Computed properties of Co2NiAl5 (R-3m)

The starting structure is that of Al (Fm-3m), with 1/4 of the Al replaced by Co and 1/8 of the Al replaced by Ni in one ordered arrangement.

Method
Structure relaxed by r2SCAN in our DFT code. Also run on that structure: SCAN+rVV10 (VASP). Relaxed separately: PBEsol (our DFT code) and the machine-learned potential MACE-MPA-0.

Computing times, on virtual CPUs of a shared AMD EPYC server
Method | k-points | One run
r2SCAN (our DFT code) | 14×14×14 | 47 s on 12 CPUs
PBEsol (our DFT code) | 14×14×14 | 65 s on 4 CPUs
r2SCAN (our DFT code, second run) | 14×14×14 | 3.1 min on 6 CPUs
SCAN+rVV10 (VASP) | 14×14×14 | not given
MS1 (VASP) | 14×14×14 | not given
MACE-MPA-0 | n/a | under 1 s on 1 CPU
PBEsol+DMFT (w2dynamics) | 14×14×14 | not given
One run is the wall time to compute the 8-atom cell from scratch, at fixed geometry with those k-points, plus any analysis of its bands, orbitals and charges, which differs between methods. DMFT's k-points and times are for primitive cells, which can have fewer atoms, and one run covers its bands and all the iterations of its loop.

r2SCAN tends to overstate a metal's moments. SCAN+rVV10 is the meta-GGA SCAN with nonlocal correlation for dispersion forces. The density of states is a broadened average over interpolated bands, and can be 20% or more from the value at the Fermi level itself. Bulk Co2NiAl5 was computed with parallel spins. At its relaxed geometry under PBEsol, the lower of two antiparallel starts ends within 15 meV per magnetic atom, so the true order is left open. That test may not hold for r2SCAN, which finds much larger moments. The k-mesh alone can make changes of about 3% in the density of states, so its trend here is hardly resolved.

Structure
The crystal is trigonal (R-3m). Its primitive cell in fractional coordinates:
a, b, c = 2.716, 2.716, 17.268 Å; α, β, γ = 90°, 94.51°, 120°
Al 0.4828 0.2414 0.7242
Al 0.2409 0.6204 0.8613
Al 0 0 0
Al 0.7591 0.3796 0.1387
Al 0.5172 0.7586 0.2758
Co 0.7402 0.8701 0.6103
Co 0.2598 0.1299 0.3897
Ni 0 0.5 0.5

Stability
At 0 K, PBEsol finds no imaginary vibration at the zone centre. In r2SCAN it is unstable against its elements.

Properties
Method | Formation energy (eV/atom) | Bulk modulus (GPa) | Density of states within 0.4 eV of E_F (states/eV per atom) | Shear modulus (GPa)
r2SCAN | 0.036 | n/a | 0.62 | n/a
PBEsol | 0.030 | 116 | 0.82 | 52
MACE-MPA-0 | −0.004 | 125 | n/a | 48
SCAN+rVV10 | n/a | n/a | 0.52 | n/a

The force field EAM disagrees on the bulk modulus, giving 75 GPa.